Relaxed structures: ZrS3

A uniaxial stress strained ZrS3 along [100]. Positive strain is tensile. The atoms and the rest of the lattice relaxed, so that the only stress is the imposed one.

ZrS3 (P21/m), -2% uniaxial strain along [100], relaxed in HSE06+D3 (VASP):
{"group": "P2_1/m", "cell": {"a": 5.021, "b": 3.63, "c": 9.186, "beta": 96.76}, "sites": [["S", "2e", 0.0248, 0.75, 0.8226], ["S", "2e", 0.2611, 0.25, 0.5511], ["S", "2e", 0.3823, 0.25, 0.1756], ["Zr", "2e", 0.217, 0.75, 0.3468]]}

ZrS3 (P21/m), -2% uniaxial strain along [100], relaxed in rVV10 (Quantum ESPRESSO):
{"group": "P2_1/m", "cell": {"a": 5.082, "b": 3.687, "c": 9.077, "beta": 96.74}, "sites": [["S", "2e", 0.0304, 0.75, 0.8308], ["S", "2e", 0.2614, 0.25, 0.5523], ["S", "2e", 0.382, 0.25, 0.1636], ["Zr", "2e", 0.2169, 0.75, 0.3419]]}

ZrS3 (P21/m), -2% uniaxial strain along [100], relaxed in r2SCAN+D3(BJ) (our DFT code):
{"group": "P2_1/m", "cell": {"a": 5.034, "b": 3.644, "c": 9.023, "beta": 97.2}, "sites": [["S", "2e", 0.032, 0.75, 0.8292], ["S", "2e", 0.262, 0.25, 0.5524], ["S", "2e", 0.3776, 0.25, 0.1672], ["Zr", "2e", 0.2149, 0.75, 0.3434]]}

ZrS3 (P21/m), -2% uniaxial strain along [100], relaxed in LDA (our DFT code):
{"group": "P2_1/m", "cell": {"a": 4.913, "b": 3.588, "c": 8.843, "beta": 97.06}, "sites": [["S", "2e", 0.0388, 0.75, 0.8318], ["S", "2e", 0.2621, 0.25, 0.5534], ["S", "2e", 0.3832, 0.25, 0.1634], ["Zr", "2e", 0.2148, 0.75, 0.341]]}

ZrS3 (P21/m), -1% uniaxial strain along [100], relaxed in HSE06+D3 (VASP):
{"group": "P2_1/m", "cell": {"a": 5.072, "b": 3.625, "c": 9.176, "beta": 96.65}, "sites": [["S", "2e", 0.0207, 0.75, 0.822], ["S", "2e", 0.261, 0.25, 0.552], ["S", "2e", 0.3824, 0.25, 0.1762], ["Zr", "2e", 0.2181, 0.75, 0.3478]]}

ZrS3 (P21/m), -1% uniaxial strain along [100], relaxed in rVV10 (Quantum ESPRESSO):
{"group": "P2_1/m", "cell": {"a": 5.134, "b": 3.681, "c": 9.059, "beta": 96.81}, "sites": [["S", "2e", 0.028, 0.75, 0.8307], ["S", "2e", 0.2616, 0.25, 0.5533], ["S", "2e", 0.3805, 0.25, 0.1639], ["Zr", "2e", 0.2172, 0.75, 0.3427]]}

ZrS3 (P21/m), -1% uniaxial strain along [100], relaxed in r2SCAN+D3(BJ) (our DFT code):
{"group": "P2_1/m", "cell": {"a": 5.085, "b": 3.639, "c": 9.008, "beta": 97.22}, "sites": [["S", "2e", 0.0292, 0.75, 0.8289], ["S", "2e", 0.2621, 0.25, 0.5534], ["S", "2e", 0.3763, 0.25, 0.1675], ["Zr", "2e", 0.2154, 0.75, 0.3443]]}

ZrS3 (P21/m), -1% uniaxial strain along [100], relaxed in LDA (our DFT code):
{"group": "P2_1/m", "cell": {"a": 4.963, "b": 3.583, "c": 8.83, "beta": 97.09}, "sites": [["S", "2e", 0.0353, 0.75, 0.8318], ["S", "2e", 0.2622, 0.25, 0.5546], ["S", "2e", 0.3824, 0.25, 0.1643], ["Zr", "2e", 0.2153, 0.75, 0.342]]}

ZrS3 (P21/m), +1% uniaxial strain along [100], relaxed in HSE06+D3 (VASP):
{"group": "P2_1/m", "cell": {"a": 5.175, "b": 3.616, "c": 9.146, "beta": 96.75}, "sites": [["S", "2e", 0.0161, 0.75, 0.8214], ["S", "2e", 0.2613, 0.25, 0.5539], ["S", "2e", 0.3791, 0.25, 0.1767], ["Zr", "2e", 0.2188, 0.75, 0.3493]]}

ZrS3 (P21/m), +1% uniaxial strain along [100], relaxed in rVV10 (Quantum ESPRESSO):
{"group": "P2_1/m", "cell": {"a": 5.238, "b": 3.671, "c": 9.021, "beta": 96.87}, "sites": [["S", "2e", 0.0227, 0.75, 0.8303], ["S", "2e", 0.2619, 0.25, 0.5553], ["S", "2e", 0.3779, 0.25, 0.1644], ["Zr", "2e", 0.2181, 0.75, 0.3442]]}

ZrS3 (P21/m), +1% uniaxial strain along [100], relaxed in r2SCAN+D3(BJ) (our DFT code):
{"group": "P2_1/m", "cell": {"a": 5.188, "b": 3.629, "c": 8.977, "beta": 97.29}, "sites": [["S", "2e", 0.024, 0.75, 0.8283], ["S", "2e", 0.2625, 0.25, 0.5553], ["S", "2e", 0.3736, 0.25, 0.168], ["Zr", "2e", 0.2163, 0.75, 0.3458]]}

ZrS3 (P21/m), +1% uniaxial strain along [100], relaxed in LDA (our DFT code):
{"group": "P2_1/m", "cell": {"a": 5.063, "b": 3.573, "c": 8.794, "beta": 97.12}, "sites": [["S", "2e", 0.0289, 0.75, 0.8315], ["S", "2e", 0.2625, 0.25, 0.557], ["S", "2e", 0.3803, 0.25, 0.1652], ["Zr", "2e", 0.2164, 0.75, 0.3438]]}

ZrS3 (P21/m), +2% uniaxial strain along [100], relaxed in HSE06+D3 (VASP):
{"group": "P2_1/m", "cell": {"a": 5.226, "b": 3.612, "c": 9.13, "beta": 96.79}, "sites": [["S", "2e", 0.0138, 0.75, 0.8211], ["S", "2e", 0.2615, 0.25, 0.5548], ["S", "2e", 0.3776, 0.25, 0.1769], ["Zr", "2e", 0.2191, 0.75, 0.35]]}

ZrS3 (P21/m), +2% uniaxial strain along [100], relaxed in rVV10 (Quantum ESPRESSO):
{"group": "P2_1/m", "cell": {"a": 5.29, "b": 3.666, "c": 9.001, "beta": 96.92}, "sites": [["S", "2e", 0.0202, 0.75, 0.8301], ["S", "2e", 0.262, 0.25, 0.5563], ["S", "2e", 0.3764, 0.25, 0.1645], ["Zr", "2e", 0.2185, 0.75, 0.3449]]}

ZrS3 (P21/m), +2% uniaxial strain along [100], relaxed in r2SCAN+D3(BJ) (our DFT code):
{"group": "P2_1/m", "cell": {"a": 5.239, "b": 3.625, "c": 8.96, "beta": 97.33}, "sites": [["S", "2e", 0.0215, 0.75, 0.828], ["S", "2e", 0.2626, 0.25, 0.5562], ["S", "2e", 0.3722, 0.25, 0.1682], ["Zr", "2e", 0.2168, 0.75, 0.3465]]}

ZrS3 (P21/m), +2% uniaxial strain along [100], relaxed in LDA (our DFT code):
{"group": "P2_1/m", "cell": {"a": 5.113, "b": 3.569, "c": 8.776, "beta": 97.13}, "sites": [["S", "2e", 0.0259, 0.75, 0.8313], ["S", "2e", 0.2626, 0.25, 0.5581], ["S", "2e", 0.3791, 0.25, 0.1655], ["Zr", "2e", 0.217, 0.75, 0.3447]]}

ZrS3 (P21/m), +2% uniaxial strain along [100], other dimensions held, relaxed in HSE06+D3 (VASP):
{"group": "P2_1/m", "cell": {"a": 5.226, "b": 3.62, "c": 9.165, "beta": 96.83}, "sites": [["S", "2e", 0.0139, 0.75, 0.8199], ["S", "2e", 0.2615, 0.25, 0.5543], ["S", "2e", 0.3775, 0.25, 0.1783], ["Zr", "2e", 0.219, 0.75, 0.3505]]}

ZrS3 (P21/m), +2% uniaxial strain along [100], other dimensions held, relaxed in rVV10 (Quantum ESPRESSO):
{"group": "P2_1/m", "cell": {"a": 5.29, "b": 3.676, "c": 9.043, "beta": 96.98}, "sites": [["S", "2e", 0.0205, 0.75, 0.8292], ["S", "2e", 0.262, 0.25, 0.5557], ["S", "2e", 0.3763, 0.25, 0.1662], ["Zr", "2e", 0.2182, 0.75, 0.3454]]}

ZrS3 (P21/m), +2% uniaxial strain along [100], other dimensions held, relaxed in r2SCAN+D3(BJ) (our DFT code):
{"group": "P2_1/m", "cell": {"a": 5.239, "b": 3.634, "c": 8.995, "beta": 97.39}, "sites": [["S", "2e", 0.0216, 0.75, 0.827], ["S", "2e", 0.2626, 0.25, 0.5557], ["S", "2e", 0.3721, 0.25, 0.1696], ["Zr", "2e", 0.2168, 0.75, 0.347]]}

ZrS3 (P21/m), +2% uniaxial strain along [100], other dimensions held, relaxed in LDA (our DFT code):
{"group": "P2_1/m", "cell": {"a": 5.113, "b": 3.578, "c": 8.815, "beta": 97.2}, "sites": [["S", "2e", 0.0263, 0.75, 0.8302], ["S", "2e", 0.2626, 0.25, 0.5575], ["S", "2e", 0.3787, 0.25, 0.1673], ["Zr", "2e", 0.2164, 0.75, 0.3452]]}
